PbSnSb2 (P-6m2)

This crystal was derived from PbGeSb2 (P3m1; itself made from GaN by substitution) by replacing Ge by Sn.

LDA: plane-wave DFT (VASP), gave the structure
PET-OMat-S: machine-learned potential, relaxed for itself
SCAN: meta-GGA DFT (VASP), relaxed for itself

Computing times, on virtual CPUs of a shared server
Method | k-points | One run
LDA (VASP) | 9×9×6 | 45 s on 1 CPU
SCAN (VASP) | 9×9×6 | 83 s on 1 CPU
PET-OMat-S | n/a | under 1 s on 1 CPU
One run is the wall time to compute the 4-atom cell from scratch, at fixed geometry with those k-points, plus any analysis of its bands, orbitals and charges, which differs between methods.

The density of states is a broadened average over interpolated bands, and can be 20% or more from the value at the Fermi level itself. The Fermi velocity is from interpolated bands, which at times puts it 10 to 20% too low. A review of the runs doubts the density of states and mean Fermi velocity, as the k-mesh, or the interpolation on it, may be too coarse.

Method | Formation energy (eV/atom) | Volume per atom (Å³) | Density of states at E_F (states/eV per atom) | Mean Fermi velocity (10⁵ m/s)
LDA | 0.133 | 34.85 | 0.39 | 7.0
PET-OMat-S | 0.112 | 38.01 | n/a | n/a
SCAN | 0.110 | 35.98 | 0.38 | 7.1

It has no band gap in LDA. With 12×12×8 k-points in place of 9×9×6, LDA gives a density of states at E_F of 0.35 states/eV per atom.

At 0 K, PET-OMat-S finds almost no stiffness against one strain. In LDA it is unstable against its elements.

The crystal is hexagonal (P-6m2). Its primitive cell in POSCAR format:
PbSnSb2
1.0
5.1414 0 0
-2.5707 4.4526 0
0 0 6.0884
Sn Sb Pb
1 2 1
Direct
0 0 0.4375
0 0 0.9375
0.6667 0.3333 0.4375
0.6667 0.3333 0.9375